Tetragonal CrFe5Ga2 from first principles

This crystal was modelled from CrFe5Al2 (I4/mmm) by replacing Al by Ga.

How was it computed?
PBEsol: plane-wave DFT, gave the structure
PET-OMat-S: machine-learned potential, relaxed for itself

Computing times, on virtual CPUs of a shared AMD EPYC server
Method | k-points | One run
PBEsol | 9×9×9 | 74 s on 1 CPU
r2SCAN | 9×9×9 | 4.5 min on 1 CPU
PET-OMat-S | n/a | under 1 s on 1 CPU
PBEsol+DMFT (w2dynamics) | 10×10×10 | not given
One run is the wall time to compute the 8-atom cell from scratch, at fixed geometry with those k-points, plus any analysis of its bands, orbitals and charges, which differs between methods. DMFT's k-points and times are for primitive cells, which can have fewer atoms, and one run covers its bands and all the iterations of its loop.

The density of states is a broadened average over interpolated bands, and can be 20% or more from the value at the Fermi level itself. Bulk CrFe5Ga2 was computed with parallel spins. At its relaxed geometry under PBEsol, the lower of two antiparallel starts ends within 15 meV per magnetic atom, so the true order is left open.

Where are the atoms?
The crystal is tetragonal (I4/mmm). Its primitive cell in extended XYZ format, in Å:
8
Lattice="0 0 -3.9677 0 -3.9677 0 -5.6287 1.9838 -1.9838" pbc="T T T"
Ga -2.809 -1.984 -1.984
Ga -2.82 0 -3.968
Cr 0 0 0
Fe 0 -1.984 -1.984
Fe -4.29 -1.984 -3.968
Fe -1.338 0 -1.984
Fe -4.29 0 -1.984
Fe -1.338 -1.984 -3.968

What is known of its stability?
At 0 K, PBEsol finds no imaginary vibration at the zone centre.

What does the calculation predict?
Property | PBEsol | PET-OMat-S
Formation energy (eV/atom) | −0.065 | −0.015
Spin moment per atom (μB) | 0.56 | n/a
Volume per atom (Å³) | 11.08 | 11.42
Bulk modulus (GPa) | 223 | 149
Density of states at E_F (states/eV per atom) | 0.94 | n/a
Shear modulus (GPa) | 94 | 75
Debye temperature from elasticity (K) | 489 | 436
Highest phonon at Γ (cm⁻¹) | 297 | 298

It has no band gap in PBEsol, and the states at the Fermi level are mainly Fe d. Dynamical mean-field theory (PBEsol+DMFT in w2dynamics; U = 4.5 eV and J = 0.7 eV on Cr d; U = 6.6 eV and J = 0.82 eV on Fe d) describes the paramagnet at 600 K. Such results depend on U and J. The paramagnet is a bad metal, in which d electrons of Fe scatter too strongly to form quasiparticles, so it has no mass enhancement. It has unscreened d moments of up to 2.0 μB.